Relaxed structures: Cu2ZnAlSe4

In Cu2ZnAlSe4, one Al atom in 4 was replaced by Ga, Sn or Pb. All runs used one cell of 32 atoms, in which the atoms and the lattice relaxed.

Cu2ZnAlSe4 (I-42m), relaxed in r2SCAN+rVV10+SOC:
{"group": "I-42m", "cell": {"a": 5.491, "c": 11.311}, "sites": [["Al", "2b", 0, 0, 0.5], ["Cu", "4d", 0, 0.5, 0.25], ["Se", "8i", 0.2469, 0.2469, 0.6274], ["Zn", "2a", 0, 0, 0]]}

Cu2ZnAlSe4 (I-42m), relaxed in HISS:
{"group": "I-42m", "cell": {"a": 5.476, "c": 11.528}, "sites": [["Al", "2b", 0, 0, 0.5], ["Cu", "4d", 0, 0.5, 0.25], ["Se", "8i", 0.2458, 0.2458, 0.6252], ["Zn", "2a", 0, 0, 0]]}

Ga substituting for Al in Cu2ZnAlSe4 (I-42m), 1 in 4, relaxed in r2SCAN:
{"group": "I-4m2", "cell": {"a": 7.801, "c": 22.713}, "sites": [["Al", "2a", 0, 0, 0], ["Al", "2c", 0, 0.5, 0.25], ["Al", "2d", 0, 0.5, 0.75], ["Cu", "16j", 0.2498, 0.2498, 0.125], ["Ga", "2b", 0, 0, 0.5], ["Se", "8i", 0, 0.2467, 0.0635], ["Se", "8i", 0, 0.248, 0.5643], ["Se", "8i", 0, 0.2534, 0.8135], ["Se", "8i", 0, 0.2537, 0.3136], ["Zn", "4e", 0, 0, 0.2502], ["Zn", "4f", 0, 0.5, 0.5001]]}

Ga substituting for Al in Cu2ZnAlSe4 (I-42m), 1 in 4, relaxed in PBEsol:
{"group": "I-4m2", "cell": {"a": 7.752, "c": 22.569}, "sites": [["Al", "2a", 0, 0, 0], ["Al", "2c", 0, 0.5, 0.25], ["Al", "2d", 0, 0.5, 0.75], ["Cu", "16j", 0.2498, 0.2499, 0.125], ["Ga", "2b", 0, 0, 0.5], ["Se", "8i", 0, 0.2482, 0.0643], ["Se", "8i", 0, 0.2492, 0.565], ["Se", "8i", 0, 0.252, 0.8143], ["Se", "8i", 0, 0.2522, 0.3144], ["Zn", "4e", 0, 0, 0.2501], ["Zn", "4f", 0, 0.5, 0.5001]]}

Ga substituting for Al in Cu2ZnAlSe4 (I-42m), 1 in 4, relaxed in r2SCAN+rVV10+SOC:
{"group": "I-4m2", "cell": {"a": 7.768, "c": 22.614}, "sites": [["Al", "2a", 0, 0, 0], ["Al", "2c", 0, 0.5, 0.25], ["Al", "2d", 0, 0.5, 0.75], ["Cu", "16j", 0.2498, 0.2499, 0.125], ["Ga", "2b", 0, 0, 0.5], ["Se", "8i", 0, 0.2471, 0.0636], ["Se", "8i", 0, 0.2482, 0.5644], ["Se", "8i", 0, 0.2531, 0.8137], ["Se", "8i", 0, 0.2533, 0.3137], ["Zn", "4e", 0, 0, 0.2501], ["Zn", "4f", 0, 0.5, 0.5001]]}

Ga substituting for Al in Cu2ZnAlSe4 (I-42m), 1 in 4, relaxed in HSE06:
{"group": "I-4m2", "cell": {"a": 7.799, "c": 23.061}, "sites": [["Al", "2a", 0, 0, 0], ["Al", "2c", 0, 0.5, 0.25], ["Al", "2d", 0, 0.5, 0.75], ["Cu", "16j", 0.2496, 0.2499, 0.1251], ["Ga", "2b", 0, 0, 0.5], ["Se", "8i", 0, 0.2458, 0.0629], ["Se", "8i", 0, 0.2472, 0.5636], ["Se", "8i", 0, 0.2545, 0.8129], ["Se", "8i", 0, 0.2547, 0.313], ["Zn", "4e", 0, 0, 0.2501], ["Zn", "4f", 0, 0.5, 0.5]]}

Ga substituting for Al in Cu2ZnAlSe4 (I-42m), 1 in 4, relaxed in HISS:
{"group": "I-4m2", "cell": {"a": 7.749, "c": 23.03}, "sites": [["Al", "2a", 0, 0, 0], ["Al", "2c", 0, 0.5, 0.25], ["Al", "2d", 0, 0.5, 0.75], ["Cu", "16j", 0.2498, 0.2501, 0.1251], ["Ga", "2b", 0, 0, 0.5], ["Se", "8i", 0, 0.246, 0.0626], ["Se", "8i", 0, 0.247, 0.5631], ["Se", "8i", 0, 0.2543, 0.3126], ["Se", "8i", 0, 0.2544, 0.8127], ["Zn", "4e", 0, 0, 0.25], ["Zn", "4f", 0, 0.5, 0.0001]]}

Sn substituting for Al in Cu2ZnAlSe4 (I-42m), 1 in 4, relaxed in r2SCAN:
{"group": "I-4m2", "cell": {"a": 7.864, "c": 22.711}, "sites": [["Al", "2a", 0, 0, 0], ["Al", "2c", 0, 0.5, 0.25], ["Al", "2d", 0, 0.5, 0.75], ["Cu", "16j", 0.2442, 0.2484, 0.1269], ["Se", "8i", 0, 0.2461, 0.0632], ["Se", "8i", 0, 0.2522, 0.8123], ["Se", "8i", 0, 0.2551, 0.3136], ["Se", "8i", 0, 0.2596, 0.5688], ["Sn", "2b", 0, 0, 0.5], ["Zn", "4e", 0, 0, 0.2514], ["Zn", "4f", 0, 0.5, 0.0014]]}

Sn substituting for Al in Cu2ZnAlSe4 (I-42m), 1 in 4, relaxed in PBEsol:
{"group": "I-4m2", "cell": {"a": 7.819, "c": 22.526}, "sites": [["Al", "2a", 0, 0, 0], ["Al", "2c", 0, 0.5, 0.25], ["Al", "2d", 0, 0.5, 0.75], ["Cu", "16j", 0.2447, 0.2486, 0.1267], ["Se", "8i", 0, 0.2475, 0.064], ["Se", "8i", 0, 0.2507, 0.8132], ["Se", "8i", 0, 0.2536, 0.3144], ["Se", "8i", 0, 0.2615, 0.5697], ["Sn", "2b", 0, 0, 0.5], ["Zn", "4e", 0, 0, 0.2514], ["Zn", "4f", 0, 0.5, 0.0013]]}

Sn substituting for Al in Cu2ZnAlSe4 (I-42m), 1 in 4, relaxed in r2SCAN+rVV10+SOC:
{"group": "I-4m2", "cell": {"a": 7.829, "c": 22.614}, "sites": [["Al", "2a", 0, 0, 0], ["Al", "2c", 0, 0.5, 0.25], ["Al", "2d", 0, 0.5, 0.75], ["Cu", "16j", 0.2441, 0.2485, 0.1268], ["Se", "8i", 0, 0.2465, 0.0633], ["Se", "8i", 0, 0.2518, 0.8125], ["Se", "8i", 0, 0.2547, 0.3137], ["Se", "8i", 0, 0.26, 0.569], ["Sn", "2b", 0, 0, 0.5], ["Zn", "4e", 0, 0, 0.2514], ["Zn", "4f", 0, 0.5, 0.0014]]}

Sn substituting for Al in Cu2ZnAlSe4 (I-42m), 1 in 4, relaxed in HSE06:
{"group": "I-4m2", "cell": {"a": 7.875, "c": 22.983}, "sites": [["Al", "2a", 0, 0, 0], ["Al", "2c", 0, 0.5, 0.25], ["Al", "2d", 0, 0.5, 0.75], ["Cu", "16j", 0.2437, 0.249, 0.1269], ["Se", "8i", 0, 0.2449, 0.0627], ["Se", "8i", 0, 0.2539, 0.812], ["Se", "8i", 0, 0.2557, 0.3128], ["Se", "8i", 0, 0.2576, 0.5675], ["Sn", "2b", 0, 0, 0.5], ["Zn", "4e", 0, 0, 0.2509], ["Zn", "4f", 0, 0.5, 0.0018]]}

Sn substituting for Al in Cu2ZnAlSe4 (I-42m), 1 in 4, relaxed in HISS:
{"group": "I-4m2", "cell": {"a": 7.829, "c": 22.934}, "sites": [["Al", "2a", 0, 0, 0], ["Al", "2c", 0, 0.5, 0.25], ["Al", "2d", 0, 0.5, 0.75], ["Cu", "16j", 0.2437, 0.2492, 0.1268], ["Se", "8i", 0, 0.2451, 0.0624], ["Se", "8i", 0, 0.2537, 0.8118], ["Se", "8i", 0, 0.2552, 0.3125], ["Se", "8i", 0, 0.2571, 0.5667], ["Sn", "2b", 0, 0, 0.5], ["Zn", "4e", 0, 0, 0.2508], ["Zn", "4f", 0, 0.5, 0.0019]]}

Pb substituting for Al in Cu2ZnAlSe4 (I-42m), 1 in 4, relaxed in r2SCAN:
{"group": "I-4m2", "cell": {"a": 7.887, "c": 22.748}, "sites": [["Al", "2a", 0, 0, 0], ["Al", "2c", 0, 0.5, 0.25], ["Al", "2d", 0, 0.5, 0.75], ["Cu", "16j", 0.2432, 0.2461, 0.1273], ["Pb", "2b", 0, 0, 0.5], ["Se", "8i", 0, 0.2468, 0.0628], ["Se", "8i", 0, 0.2499, 0.811], ["Se", "8i", 0, 0.2569, 0.3142], ["Se", "8i", 0, 0.2685, 0.5723], ["Zn", "4e", 0, 0, 0.2534], ["Zn", "4f", 0, 0.5, 0.0002]]}

Pb substituting for Al in Cu2ZnAlSe4 (I-42m), 1 in 4, relaxed in PBEsol:
{"group": "I-4m2", "cell": {"a": 7.842, "c": 22.555}, "sites": [["Al", "2a", 0, 0, 0], ["Al", "2c", 0, 0.5, 0.25], ["Al", "2d", 0, 0.5, 0.75], ["Cu", "16j", 0.2433, 0.2465, 0.1271], ["Pb", "2b", 0, 0, 0.5], ["Se", "8i", 0, 0.2479, 0.0637], ["Se", "8i", 0, 0.2484, 0.8119], ["Se", "8i", 0, 0.2554, 0.315], ["Se", "8i", 0, 0.2699, 0.573], ["Zn", "4e", 0, 0, 0.2534], ["Zn", "4f", 0, 0.5, 0.0003]]}

Pb substituting for Al in Cu2ZnAlSe4 (I-42m), 1 in 4, relaxed in r2SCAN+rVV10+SOC:
{"group": "I-4m2", "cell": {"a": 7.849, "c": 22.649}, "sites": [["Al", "2a", 0, 0, 0], ["Al", "2c", 0, 0.5, 0.25], ["Al", "2d", 0, 0.5, 0.75], ["Cu", "16j", 0.2429, 0.2462, 0.1272], ["Pb", "2b", 0, 0, 0.5], ["Se", "8i", 0, 0.2471, 0.0629], ["Se", "8i", 0, 0.2496, 0.8112], ["Se", "8i", 0, 0.2565, 0.3143], ["Se", "8i", 0, 0.2682, 0.5723], ["Zn", "4e", 0, 0, 0.2534], ["Zn", "4f", 0, 0.5, 0.0003]]}

Pb substituting for Al in Cu2ZnAlSe4 (I-42m), 1 in 4, relaxed in HSE06:
{"group": "I-4m2", "cell": {"a": 7.894, "c": 23.008}, "sites": [["Al", "2a", 0, 0, 0], ["Al", "2c", 0, 0.5, 0.25], ["Al", "2d", 0, 0.5, 0.75], ["Cu", "16j", 0.2426, 0.2472, 0.1273], ["Pb", "2b", 0, 0, 0.5], ["Se", "8i", 0, 0.2455, 0.0623], ["Se", "8i", 0, 0.2525, 0.8111], ["Se", "8i", 0, 0.2572, 0.3132], ["Se", "8i", 0, 0.2653, 0.5703], ["Zn", "4e", 0, 0, 0.2524], ["Zn", "4f", 0, 0.5, 0.0011]]}

Pb substituting for Al in Cu2ZnAlSe4 (I-42m), 1 in 4, relaxed in HISS:
{"group": "I-4m2", "cell": {"a": 7.847, "c": 22.957}, "sites": [["Al", "2a", 0, 0, 0], ["Al", "2c", 0, 0.5, 0.25], ["Al", "2d", 0, 0.5, 0.75], ["Cu", "16j", 0.2426, 0.2477, 0.1272], ["Pb", "2b", 0, 0, 0.5], ["Se", "8i", 0, 0.2457, 0.0621], ["Se", "8i", 0, 0.2525, 0.811], ["Se", "8i", 0, 0.2566, 0.3128], ["Se", "8i", 0, 0.2643, 0.5693], ["Zn", "4e", 0, 0, 0.252], ["Zn", "4f", 0, 0.5, 0.0014]]}
